Relaxed structures: TlInBi2

The amount of Mg in TlInBi2 was varied, by putting it in place of one In atom in cells of 32 and 16 atoms. In each cell the atoms and the lattice relaxed.

TlInBi2 (Pmma), relaxed in r2SCAN:
{"group": "Pmma", "cell": {"a": 4.836, "b": 5.2, "c": 10.011}, "sites": [["Bi", "2f", 0.25, 0.5, 0.1373], ["Bi", "2f", 0.25, 0.5, 0.6527], ["In", "2e", 0.25, 0, 0.8905], ["Tl", "2e", 0.25, 0, 0.3818]]}

Mg substituting for In in TlInBi2 (Pmma), 12.5% Mg, relaxed in r2SCAN (doubtful: the cells may differ in a second way, such as a distortion that only some of them made, so their differences needn't come from the stated change):
{"group": "Fmm2", "cell": {"a": 10.569, "b": 19.584, "c": 19.481}, "sites": [["Bi", "8b", 0.25, 0.25, 0.0044], ["Bi", "8b", 0.25, 0.25, 0.2394], ["Bi", "8d", 0.2198, 0, 0.4897], ["Bi", "8d", 0.2356, 0, 0.2592], ["Bi", "16e", 0.2287, 0.1144, 0.374], ["Bi", "16e", 0.2433, 0.1332, 0.6204], ["In", "4a", 0, 0, 0.8943], ["In", "8c", 0, 0.1224, 0.5082], ["In", "8c", 0, 0.1374, 0.9893], ["In", "8c", 0, 0.2332, 0.3812], ["Mg", "4a", 0, 0, 0.3728], ["Tl", "4a", 0, 0, 0.1023], ["Tl", "4a", 0, 0, 0.6406], ["Tl", "8c", 0, 0.1205, 0.2401], ["Tl", "8c", 0, 0.1316, 0.7679], ["Tl", "8c", 0, 0.2498, 0.1266]]}

Mg substituting for In in TlInBi2 (Pmma), 12.5% Mg, relaxed in PBEsol:
{"group": "Fmm2", "cell": {"a": 10.044, "b": 19.445, "c": 19.109}, "sites": [["Bi", "8b", 0.25, 0.25, 0.1251], ["Bi", "8b", 0.25, 0.25, 0.3751], ["Bi", "8d", 0.2409, 0, 0.6208], ["Bi", "8d", 0.243, 0, 0.3816], ["Bi", "16e", 0.2426, 0.1214, 0.5013], ["Bi", "16e", 0.2488, 0.1278, 0.747], ["In", "4a", 0, 0, 0.0035], ["In", "8c", 0, 0.125, 0.6249], ["In", "8c", 0, 0.1256, 0.1226], ["In", "8c", 0, 0.2497, 0.5011], ["Mg", "4a", 0, 0, 0.5003], ["Tl", "4a", 0, 0, 0.2463], ["Tl", "4a", 0, 0, 0.7527], ["Tl", "8c", 0, 0.1247, 0.8776], ["Tl", "8c", 0, 0.1252, 0.3731], ["Tl", "8c", 0, 0.2497, 0.75]]}

Mg substituting for In in TlInBi2 (Pmma), 25% Mg, relaxed in r2SCAN:
16
Lattice="-5.0286 4.947 0 5.0286 4.947 0 0 -4.947 -9.9405" pbc="T T T"
In 0 -1.167 -8.816
In 0 3.64 -8.816
Bi -2.462 1.237 -8.717
Bi 2.462 1.237 -8.717
Bi -2.514 3.71 -6.579
Bi 2.514 3.71 -6.579
Tl 0 1.237 -6.093
Tl 0 6.184 -6.114
Tl 0 -1.13 -3.786
Tl 0 3.604 -3.786
Bi -2.694 1.237 -3.382
Bi 2.694 1.237 -3.382
Bi -2.514 3.71 -1.29
Bi 2.514 3.71 -1.29
Mg 0 6.184 -1.146
In 0 1.237 -1.035

Mg substituting for In in TlInBi2 (Pmma), 25% Mg, relaxed in PBEsol:
16
Lattice="-5.0346 4.8404 0 5.0346 4.8404 0 0 -4.8404 -9.5299" pbc="T T T"
In 0 -1.178 -8.372
Bi -2.464 1.21 -8.386
Bi 2.464 1.21 -8.386
In 0 3.598 -8.372
Bi -2.517 3.63 -6.017
Bi 2.517 3.63 -6.017
Tl 0 6.051 -6.027
Tl 0 1.21 -5.898
Tl 0 -1.221 -3.568
Tl 0 3.641 -3.568
Bi -2.567 1.21 -3.482
Bi 2.567 1.21 -3.482
Bi -2.517 3.63 -1.174
Bi 2.517 3.63 -1.174
Mg 0 6.051 -1.183
In 0 1.21 -1.133
